ZrPtSi (P63mc)

ZrPtSi was modelled from ZrPdSi (Pnma) by relaxing it anew from a structure of space group P63mc, then replacing Pd by Pt.

How was it computed?
The geometry is from r2SCAN (VASP, 450 eV cutoff) under symmetry constraints. Single-point runs followed with RPA@r2SCAN (VASP). Values from PBEsol (VASP) follow a separate relaxation.

Computing times, on virtual CPUs of a shared Intel Xeon server
Method | k-points | One run
r2SCAN (VASP) | 10×10×6 | not given
r2SCAN (GPAW) | 10×10×6 | 2.5 min on 4 CPUs
PBEsol (VASP) | 10×10×6 | not given
SCAN (VASP) | 10×10×6 | not given
TASK (VASP) | 10×10×6 | not given
HSE06 (VASP) | 8×8×6 | not given
RPA@r2SCAN (VASP) | n/a | not given
One run is the wall time to compute the 6-atom cell from scratch, at fixed geometry with those k-points, plus any analysis of its bands, orbitals and charges, which differs between methods. HSE06 (VASP) takes its exact exchange from every second k-point along each axis. The RPA's time for a cell covers about twenty starts of its program, on the primitive cell and several k-meshes, which count as one run.

The RPA's numerical error is about 5 meV per atom in a crystal with a clear gap and 15 in one without, or at times three times that, so it doesn't resolve smaller differences. The density of states is a broadened average over interpolated bands, and can be 20% or more from the value at the Fermi level itself.

What does the calculation predict?
Property | Method and value
Formation energy (eV/atom) | r2SCAN gives −1.144, PBEsol gives −1.116, RPA@r2SCAN gives −1.055
Volume per atom (Å³) | r2SCAN gives 17.20, PBEsol gives 16.81
Density of states at E_F (states/eV per atom) | r2SCAN gives 0.23, PBEsol gives 0.25

It has no band gap in r2SCAN, and the states at the Fermi level are mainly Zr d and Pt d. It has none in HSE06 either.

What has been measured?
A sample of this composition has been made, with a cell that fits Pnma (Ackerbauer, 2009).

What is known of its stability?
At 0 K, the machine-learned potential PET-OMat-S finds no imaginary vibration in a supercell of 48 atoms.

Where are the atoms?
data_ZrPtSi
_symmetry_space_group_name_H-M 'P63mc'
_symmetry_Int_Tables_number 186
_cell_length_a 4.219
_cell_length_b 4.219
_cell_length_c 6.694
_cell_angle_alpha 90
_cell_angle_beta 90
_cell_angle_gamma 120
loop_
_atom_site_label
_atom_site_fract_x
_atom_site_fract_y
_atom_site_fract_z
Si1 0.6667 0.3333 0.2784
Zr1 0 0 0.0036
Pt1 0.3333 0.6667 0.1849